Relaxed structures: BiSBr

Biaxial strain was applied to a sheet of BiSBr in its plane. Positive strain is tensile. Only the atoms relaxed in the strained cells.

A sheet of BiSBr, relaxed in PBE (CP2K):
6
Lattice="4.1878 0 0 0 5.5837 0 0 0 18.8369" pbc="T T F"
Br 0 0 6.074
Bi 2.094 0 8.159
S 2.094 2.792 8.782
S 0 0 10.055
Bi 0 2.792 10.678
Br 2.094 2.792 12.763

A sheet of BiSBr, -1.5% biaxial strain in its plane, relaxed in PBEsol (GPAW):
6
Lattice="4.02 0 0 0 5.4309 0 0 0 18.8369" pbc="T T F"
Br 0 0 6.104
Bi 2.01 0 8.18
S 2.01 2.715 8.739
S 0 0 10.098
Bi 0 2.715 10.657
Br 2.01 2.715 12.733

A sheet of BiSBr, -1.5% biaxial strain in its plane, relaxed in PBE (CP2K):
6
Lattice="4.1249 0 0 0 5.5 0 0 0 18.8369" pbc="T T F"
Br 0 0 6.007
Bi 2.062 0 8.115
S 2.062 2.75 8.804
S 0 0 10.033
Bi 0 2.75 10.722
Br 2.062 2.75 12.83

A sheet of BiSBr, -0.75% biaxial strain in its plane, relaxed in PBEsol (GPAW):
6
Lattice="4.0506 0 0 0 5.4723 0 0 0 18.8369" pbc="T T F"
Br 0 0 6.144
Bi 2.025 0 8.207
S 2.025 2.736 8.721
S 0 0 10.115
Bi 0 2.736 10.63
Br 2.025 2.736 12.693

A sheet of BiSBr, -0.75% biaxial strain in its plane, relaxed in PBE (CP2K):
6
Lattice="4.1563 0 0 0 5.5419 0 0 0 18.8369" pbc="T T F"
Br 0 0 6.041
Bi 2.078 0 8.137
S 2.078 2.771 8.793
S 0 0 10.044
Bi 0 2.771 10.7
Br 2.078 2.771 12.796

A sheet of BiSBr, +0.75% biaxial strain in its plane, relaxed in PBEsol (GPAW):
6
Lattice="4.1118 0 0 0 5.555 0 0 0 18.8369" pbc="T T F"
Br 0 0 6.219
Bi 2.056 0 8.258
S 2.056 2.777 8.691
S 0 0 10.145
Bi 0 2.777 10.579
Br 2.056 2.777 12.618

A sheet of BiSBr, +0.75% biaxial strain in its plane, relaxed in PBE (CP2K):
6
Lattice="4.2191 0 0 0 5.6256 0 0 0 18.8369" pbc="T T F"
Br 0 0 6.106
Bi 2.11 0 8.18
S 2.11 2.813 8.773
S 0 0 10.064
Bi 0 2.813 10.657
Br 2.11 2.813 12.731

A sheet of BiSBr, +1.5% biaxial strain in its plane, relaxed in PBEsol (GPAW):
6
Lattice="4.1424 0 0 0 5.5963 0 0 0 18.8369" pbc="T T F"
Br 0 0 6.253
Bi 2.071 0 8.281
S 2.071 2.798 8.68
S 0 0 10.157
Bi 0 2.798 10.556
Br 2.071 2.798 12.584

A sheet of BiSBr, +1.5% biaxial strain in its plane, relaxed in r2SCAN (VASP):
6
Lattice="4.1864 0 0 0 5.6313 0 0 0 18.8369" pbc="T T F"
Br 0 0 6.23
Bi 2.093 0 8.264
S 2.093 2.816 8.697
S 0 0 10.14
Bi 0 2.816 10.573
Br 2.093 2.816 12.607

A sheet of BiSBr, +1.5% biaxial strain in its plane, relaxed in PBE (CP2K):
6
Lattice="4.2505 0 0 0 5.6675 0 0 0 18.8369" pbc="T T F"
Br 0 0 6.136
Bi 2.125 0 8.2
S 2.125 2.834 8.764
S 0 0 10.073
Bi 0 2.834 10.637
Br 2.125 2.834 12.7
